Computed properties of Sr2SeCl2 (Ibam)

Sr2SeCl2 was modelled from Sr2SI2 (Ibam; itself made from Ba2OI2 by substitution) by replacing I by Cl, then replacing S by Se.

How was it computed?
VASP relaxed the cell in PBE, with PBE PAW potentials (Cl, Se, Sr_sv), a 450 eV cutoff, Gaussian smearing of 0.02 eV. That geometry also served for the hybrid HSE06@PBE (GPAW). A copy was also relaxed with the machine-learned potential PET-MAD-S 1.6+D3(BJ).

Computing times, on virtual CPUs of a shared server
Method | k-points | One run
PBE (VASP) | 4×4×4 | not given
HSE06@PBE (GPAW) | 2×2×2 | 2.3 min on 2 CPUs
PET-MAD-S 1.6+D3(BJ) | n/a | under 1 s on 1 CPU
One run is the wall time to compute the 10-atom cell from scratch, at fixed geometry with those k-points, plus any analysis of its bands, orbitals and charges, which differs between methods.

A machine-learned potential finds that this structure, once disturbed, distorts and gains at least 39 meV per atom.

Where are the atoms?
Orthorhombic, Ibam (No. 72), with a = 7.853 Å, b = 10.776 Å, c = 8.599 Å
Se 4b (0, 1/2, 1/4)
Sr 8j (0.270, 0.0965, 0)
Cl 8j (0.405, 0.3491, 0)

Sr has 3 Cl at 2.92 to 3.00 and 2 Se at 2.99 Å.

What does the calculation predict?
Property | PBE | HSE06@PBE | PET-MAD-S 1.6+D3(BJ)
Band gap (eV) | 2.83 | 3.73 | n/a
Formation energy (eV/atom) | −2.183 | n/a | −2.517
Volume per atom (Å³) | 36.39 | n/a | 34.42
Harmonic-mean electron mass (m_e) | 0.434 | n/a | n/a

In PBE the gap is nearly direct; the valence edge is mainly Se p; the conduction edge is mainly Sr s, Cl s and Sr d.

What is known of its stability?
At 0 K, PET-MAD-S 1.6+D3(BJ) finds it unstable, with imaginary vibration at the zone centre (down to 54i cm⁻¹).